Relaxed structures: Sr4V3O10

Biaxial strain was applied to Sr4V3O10 in the (001) plane. Positive strain is tensile. Indices refer to the conventional cell of the ordered crystal (I4/mmm). The atoms and the rest of the lattice relaxed, so that the only stress is the imposed one.

Sr4V3O10 (I4/mmm), spin-polarized, unstable to distortion according to a learned potential, relaxed in PBE (VASP):
{"group": "I4/mmm", "cell": {"a": 3.85, "c": 28.228}, "sites": [["O", "4c", 0, 0.5, 0], ["O", "4e", 0, 0, 0.0691], ["O", "4e", 0, 0, 0.2084], ["O", "8g", 0, 0.5, 0.1379], ["Sr", "4e", 0, 0, 0.2974], ["Sr", "4e", 0, 0, 0.4315], ["V", "2a", 0, 0, 0], ["V", "4e", 0, 0, 0.1382]]}

Sr4V3O10 (I4/mmm), -1% biaxial strain in the (001) plane, spin-polarized, relaxed in PBE (VASP):
{"group": "I4/mmm", "cell": {"a": 3.812, "c": 28.477}, "sites": [["O", "4c", 0, 0.5, 0], ["O", "4e", 0, 0, 0.0689], ["O", "4e", 0, 0, 0.2084], ["O", "8g", 0, 0.5, 0.138], ["Sr", "4e", 0, 0, 0.2969], ["Sr", "4e", 0, 0, 0.4316], ["V", "2a", 0, 0, 0], ["V", "4e", 0, 0, 0.1381]]}

Sr4V3O10 (I4/mmm), -0.5% biaxial strain in the (001) plane, spin-polarized, relaxed in PBE (VASP):
{"group": "I4/mmm", "cell": {"a": 3.831, "c": 28.354}, "sites": [["O", "4c", 0, 0.5, 0], ["O", "4e", 0, 0, 0.069], ["O", "4e", 0, 0, 0.2084], ["O", "8g", 0, 0.5, 0.138], ["Sr", "4e", 0, 0, 0.2971], ["Sr", "4e", 0, 0, 0.4316], ["V", "2a", 0, 0, 0], ["V", "4e", 0, 0, 0.1382]]}

Sr4V3O10 (I4/mmm), +0.5% biaxial strain in the (001) plane, spin-polarized, relaxed in PBE (VASP):
{"group": "I4/mmm", "cell": {"a": 3.87, "c": 28.09}, "sites": [["O", "4c", 0, 0.5, 0], ["O", "4e", 0, 0, 0.0692], ["O", "4e", 0, 0, 0.2084], ["O", "8g", 0, 0.5, 0.138], ["Sr", "4e", 0, 0, 0.2977], ["Sr", "4e", 0, 0, 0.4315], ["V", "2a", 0, 0, 0], ["V", "4e", 0, 0, 0.1382]]}

Sr4V3O10 (I4/mmm), +1% biaxial strain in the (001) plane, spin-polarized, relaxed in PBE (VASP):
{"group": "I4/mmm", "cell": {"a": 3.889, "c": 28.006}, "sites": [["O", "4c", 0, 0.5, 0], ["O", "4e", 0, 0, 0.0685], ["O", "4e", 0, 0, 0.2085], ["O", "8g", 0, 0.5, 0.1379], ["Sr", "4e", 0, 0, 0.298], ["Sr", "4e", 0, 0, 0.4318], ["V", "2a", 0, 0, 0], ["V", "4e", 0, 0, 0.1387]]}

Sr4V3O10 (I4/mmm), +1% biaxial strain in the (001) plane, other dimensions held, spin-polarized, relaxed in PBE (VASP):
{"group": "I4/mmm", "cell": {"a": 3.889, "c": 28.222}, "sites": [["O", "4c", 0, 0.5, 0], ["O", "4e", 0, 0, 0.0682], ["O", "4e", 0, 0, 0.2081], ["O", "8g", 0, 0.5, 0.1377], ["Sr", "4e", 0, 0, 0.298], ["Sr", "4e", 0, 0, 0.4319], ["V", "2a", 0, 0, 0], ["V", "4e", 0, 0, 0.1385]]}
